Relaxed structures: CaLaZn

Films of CaLaZn with (110) faces were cut to different thicknesses. Each has the bulk's composition, and bare surfaces. The in-plane lattice was held at the bulk's, and all atoms relaxed.

The (110) surface of CaLaZn (I4mm), 5.1 Å film, relaxed in r2SCAN:
6
Lattice="7.3235 0.0216 0 -1.8461 4.8397 0 0 0 15.5499" pbc="T T F"
Ca 6.385 2.436 6.438
Zn 1.696 0.647 6.597
La 2.612 3.768 6.738
La 3.535 1.348 8.812
Zn 0.773 3.067 8.953
Ca 5.462 4.855 9.112

The (110) surface of CaLaZn (I4mm), 5.1 Å film, relaxed in PBEsol:
6
Lattice="7.1549 0 0 -1.8177 4.7651 0 0 0 15.5499" pbc="T T F"
Ca 6.222 2.373 6.431
Zn 1.637 0.625 6.599
La 2.567 3.708 6.797
La 3.476 1.326 8.753
Zn 0.728 3.007 8.951
Ca 5.313 4.756 9.119

The (110) surface of CaLaZn (I4mm), 7.6 Å film, relaxed in r2SCAN:
9
Lattice="7.3235 0.0216 0 -1.8461 4.8397 0 0 0 18.0998" pbc="T T F"
Ca -0.9 2.429 6.428
Zn 1.744 0.665 6.584
La 2.543 3.742 6.635
La 3.443 1.313 9.05
Zn 0.817 3.084 9.05
Ca 5.473 4.86 9.05
Zn 1.744 0.665 11.515
La 2.543 3.742 11.465
Ca -0.9 2.429 11.672

The (110) surface of CaLaZn (I4mm), 7.6 Å film, relaxed in PBEsol:
9
Lattice="7.1549 0 0 -1.8177 4.7651 0 0 0 18.0998" pbc="T T F"
Ca 6.233 2.378 6.408
Zn 1.71 0.652 6.64
La 2.453 3.665 6.712
Ca 0.004 0.001 9.05
La 3.517 1.342 9.05
Zn 0.722 3.005 9.05
La 2.453 3.665 11.388
Zn 1.71 0.652 11.46
Ca 6.233 2.378 11.692

The (110) surface of CaLaZn (I4mm), 10.2 Å film, relaxed in r2SCAN:
12
Lattice="7.3235 0.0216 0 -1.8461 4.8397 0 0 0 20.6497" pbc="T T F"
Ca -0.887 2.433 6.43
La 2.521 3.734 6.491
Zn 1.751 0.668 6.566
La 3.455 1.318 9.001
Zn 0.826 3.087 9.005
Ca 5.474 4.86 9.03
Zn 1.749 0.667 11.645
Ca 6.397 2.44 11.62
La 2.532 3.738 11.649
Zn 0.828 3.088 14.083
Ca 0.036 0.014 14.22
La 3.444 1.314 14.159

The (110) surface of CaLaZn (I4mm), 10.2 Å film, relaxed in PBEsol:
12
Lattice="7.1549 0 0 -1.8177 4.7651 0 0 0 20.6497" pbc="T T F"
Ca -0.903 2.385 6.45
Zn 1.714 0.654 6.631
La 2.463 3.669 6.62
La 3.432 1.309 9.037
Zn 0.773 3.024 9.048
Ca 5.311 4.755 9.039
Zn 1.682 0.642 11.601
Ca 6.22 2.373 11.611
La 2.523 3.692 11.613
La 3.371 1.286 14.03
Zn 0.805 3.036 14.019
Ca 0.005 0.002 14.2

The (110) surface of CaLaZn (I4mm), 12.7 Å film, relaxed in r2SCAN:
15
Lattice="7.3235 0.0216 0 -1.8461 4.8397 0 0 0 23.1996" pbc="T T F"
Ca -0.886 2.434 6.41
Zn 1.754 0.669 6.545
La 2.535 3.739 6.505
Ca 0.007 0.003 9.018
La 3.453 1.317 8.996
Zn 0.825 3.087 8.983
Zn 1.713 0.653 11.6
Ca -0.905 2.427 11.6
La 2.505 3.727 11.6
Ca 0.007 0.003 14.181
La 3.453 1.317 14.203
Zn 0.825 3.087 14.217
Zn 1.754 0.669 16.655
La 2.535 3.739 16.694
Ca -0.886 2.434 16.79

The (110) surface of CaLaZn (I4mm), 12.7 Å film, relaxed in PBEsol:
15
Lattice="7.1549 0 0 -1.8177 4.7651 0 0 0 23.1996" pbc="T T F"
Ca -0.897 2.387 6.456
Zn 1.716 0.655 6.628
La 2.473 3.672 6.611
La 3.419 1.304 9.048
Zn 0.776 3.025 9.033
Ca 5.328 4.762 9.052
Zn 1.681 0.641 11.6
Ca 6.232 2.377 11.6
La 2.465 3.67 11.6
Ca 5.328 4.762 14.147
La 3.419 1.304 14.152
Zn 0.776 3.025 14.167
Zn 1.716 0.655 16.572
La 2.473 3.672 16.589
Ca -0.897 2.387 16.744
